Relaxed structures: RhSbO4

Films of RhSbO4 were cut with (100) or (110) faces. Each has the bulk's composition, and bare surfaces. Indices refer to the conventional cell of the ordered crystal (I41md). The in-plane lattice was held at the bulk's, and all atoms relaxed.

RhSbO4 (I41md), relaxed in r2SCAN:
{"group": "I4_1md", "cell": {"a": 6.553, "c": 6.245}, "sites": [["O", "8b", 0, 0.192, 0.4907], ["O", "8b", 0, 0.1925, 0.0011], ["Rh", "4a", 0, 0, 0.7501], ["Sb", "4a", 0, 0, 0.2427]]}

RhSbO4 (I41md), relaxed in PBEsol:
{"group": "I4_1md", "cell": {"a": 6.54, "c": 6.263}, "sites": [["O", "8b", 0, 0.1906, 0.4945], ["O", "8b", 0, 0.1933, 0.9978], ["Rh", "4a", 0, 0, 0.7494], ["Sb", "4a", 0, 0, 0.2425]]}

The (100) surface of RhSbO4 (I41md), 9.8 Å film, relaxed in r2SCAN:
36
Lattice="6.5526 0 0 0 6.2453 0 0 0 22.0689" pbc="T T F"
O 0 1.584 6.496
O 0 4.688 6.52
Sb 0 0.011 7.636
O 2.054 0.058 7.683
O 4.498 0.058 7.683
O 2.014 3.137 7.678
O 4.538 3.137 7.678
Sb 3.276 1.616 7.833
Rh 0 3.106 7.757
Rh 3.276 4.699 7.78
O 0 1.506 9.02
O 0 4.748 9.048
O 3.276 1.635 9.786
O 3.276 4.704 9.762
Rh 3.276 0.02 11.034
Rh 0 1.54 11.034
O 1.278 3.171 11.034
Sb 3.276 3.192 11.034
O 5.275 3.171 11.034
Sb 0 4.731 11.034
O 1.269 6.244 11.034
O 5.284 6.244 11.034
O 3.276 1.635 12.283
O 3.276 4.704 12.306
O 0 1.506 13.049
O 0 4.748 13.021
Sb 3.276 1.616 14.236
Rh 0 3.106 14.312
Rh 3.276 4.699 14.289
Sb 0 0.011 14.433
O 2.054 0.058 14.386
O 4.498 0.058 14.386
O 2.014 3.137 14.39
O 4.538 3.137 14.39
O 0 4.688 15.548
O 0 1.584 15.573

The (100) surface of RhSbO4 (I41md), 9.8 Å film, relaxed in PBEsol:
36
Lattice="6.54 0 0 0 6.2629 0 0 0 22.0689" pbc="T T F"
O 0 1.652 6.548
O 0 4.669 6.54
Sb 0 0.016 7.657
Sb 3.27 1.633 7.694
O 2.032 6.251 7.722
O 4.508 6.251 7.722
Rh 0 3.152 7.805
O 1.962 3.213 7.876
O 4.578 3.213 7.876
Rh 3.27 4.718 7.87
O 0 1.554 9.056
O 0 4.758 9.052
O 3.27 1.579 9.747
O 3.27 4.715 9.806
O 1.271 0.013 11.034
Rh 3.27 0.016 11.034
O 5.269 0.013 11.034
Rh 0 1.55 11.034
O 1.251 3.144 11.034
Sb 3.27 3.117 11.034
O 5.289 3.144 11.034
Sb 0 4.738 11.034
O 3.27 1.579 12.322
O 3.27 4.715 12.263
O 0 1.554 13.013
O 0 4.758 13.016
O 1.962 3.213 14.193
O 4.578 3.213 14.193
Rh 3.27 4.718 14.199
Rh 0 3.152 14.264
O 2.032 6.251 14.347
O 4.508 6.251 14.347
Sb 0 0.016 14.412
Sb 3.27 1.633 14.375
O 0 1.652 15.521
O 0 4.669 15.529

The (110) surface of RhSbO4 (I41md), 11.6 Å film, relaxed in r2SCAN:
30
Lattice="5.5874 -0.0123 0 -2.0857 5.1835 0 0 0 24.0372" pbc="T T F"
O 2.472 2.151 6.474
O -1.406 4.776 6.47
Sb 0.986 1.271 7.37
Rh 2.637 3.883 7.415
O 0.879 3.131 8.148
O 4.8 0.621 8.209
O 2.05 0.57 8.88
O 3.677 3.159 8.914
Sb 3.702 1.313 9.705
Rh -0.18 3.879 9.681
O -0.268 2.059 10.534
O 1.508 4.682 10.543
O 2.56 2.102 11.175
O -1.298 4.643 11.194
Rh 0.873 1.29 12.019
Sb 2.649 3.912 12.019
O 4.793 0.518 12.843
O 1.002 3.157 12.862
O 2.011 0.516 13.503
O 3.788 3.139 13.494
Sb -0.155 3.925 14.332
Rh 3.668 1.272 14.356
O 1.568 4.587 15.124
O -0.232 2.115 15.157
O -1.206 4.688 15.829
O 2.581 1.979 15.89
Rh 2.627 3.891 16.622
Sb 0.814 1.387 16.668
O 4.957 0.467 17.567
O 1.079 3.094 17.563

The (110) surface of RhSbO4 (I41md), 11.6 Å film, relaxed in PBEsol:
30
Lattice="5.5849 0 0 -2.0733 5.1858 0 0 0 24.0372" pbc="T T F"
O 2.531 2.163 6.547
O -1.395 4.734 6.507
Sb 0.977 1.276 7.371
Rh 2.652 3.892 7.452
O 4.732 0.635 8.146
O 0.858 3.213 8.115
O 1.994 0.574 8.935
O 3.651 3.235 8.997
Sb 3.702 1.317 9.711
Rh -0.168 3.882 9.686
O -0.182 2.031 10.467
O 1.533 4.651 10.496
O 2.584 2.068 11.235
O -1.219 4.628 11.257
Rh 0.878 1.297 12.019
Sb 2.658 3.925 12.019
O 4.75 0.586 12.78
O 0.961 3.167 12.802
O 3.75 3.15 13.541
O 1.953 0.585 13.57
Sb -0.152 3.926 14.327
Rh 3.667 1.285 14.351
O 1.649 4.591 15.04
O -0.207 2.065 15.102
O 2.665 1.99 15.922
O -1.167 4.63 15.891
Rh 2.629 3.907 16.585
Sb 0.822 1.38 16.666
O 4.914 0.462 17.531
O 1.069 3.153 17.49
